Computed properties of Rb2HgBr3Cl (Cm)

This crystal was derived from K2HgCl4 (C2/m) by replacing 75% of the Cl by Br in an ordered pattern, then replacing K by Rb.

We optimised the atoms and lattice with plane-wave r2SCAN in our DFT code, keeping the symmetry. For comparison we relaxed it with the hybrid HSE06 (our DFT code) and PBEsol (our DFT code).

Computing times, on virtual CPUs of a shared AMD EPYC server
Method | k-points | One run
r2SCAN (our DFT code) | 7×7×7 | 4 min on 1 CPU
PBEsol (our DFT code) | 7×7×7 | 2.4 min on 1 CPU
r2SCAN+SOC (our DFT code) | 7×7×7 | 3 min on 4 CPUs
RS-DDH (VASP) | 4×4×4 | not given
HSE06 (our DFT code) | 4×4×4 | 1.8 min on 2 CPUs
One run is the wall time to compute the 7-atom cell from scratch, at fixed geometry with those k-points, plus any analysis of its bands, orbitals and charges, which differs between methods. One run of RS-DDH (VASP) leaves out the run for its permittivity. Semilocal runs correct the energies, forces and stresses of HSE06 (our DFT code) for a coarse k-mesh, and a single run's time leaves them out.

A machine-learned potential finds that this structure, once disturbed, distorts and gains at least 15 meV per atom. Relaxed with PBEsol (GPAW) in place of PBEsol (our DFT code), this cell has proportions that differ by 2%, so its geometry is uncertain. Spin-orbit coupling is left out of the properties listed below, though the crystal holds Hg. The formation energy's elemental references include the Br2 molecule. The HSE06 k-mesh is coarse, which can put its gap about 0.05 eV off.

The crystal is monoclinic (Cm). Its primitive cell in fractional coordinates:
a, b, c = 4.52, 8.02, 8.335 Å; α, β, γ = 60.41°, 105.73°, 106.37°
Br 0.9793 0.278 0.6806
Br 0.6561 0.1881 0.124
Br 0.3431 0.7975 0.8886
Cl 0.0186 0.7177 0.3196
Rb 0.6564 0.6401 0.6728
Rb 0.3451 0.384 0.3061
Hg 0.0015 0.9946 0.0083

At 0 K, r2SCAN finds a vibration that is very soft or unstable.

Band gap (eV): r2SCAN gives 2.44, HSE06 gives 3.21, PBEsol gives 1.90
Formation energy (eV/atom): r2SCAN gives −1.518, HSE06 gives −1.398, PBEsol gives −1.349
Volume per atom (Å³): r2SCAN gives 35.56, HSE06 gives 36.53, PBEsol gives 34.24
Bulk modulus (GPa): PBEsol gives 18

In r2SCAN the gap is indirect; the valence edge is mainly Br p. The hybrid RS-DDH in the program VASP disagrees on the band gap, giving 4.31 eV. Local-orbital LDA in the program SIESTA has no result, as it relaxes the parent to another structure. Local-orbital LDA in the program CP2K has no result, as its relaxation didn't settle in 14 steps.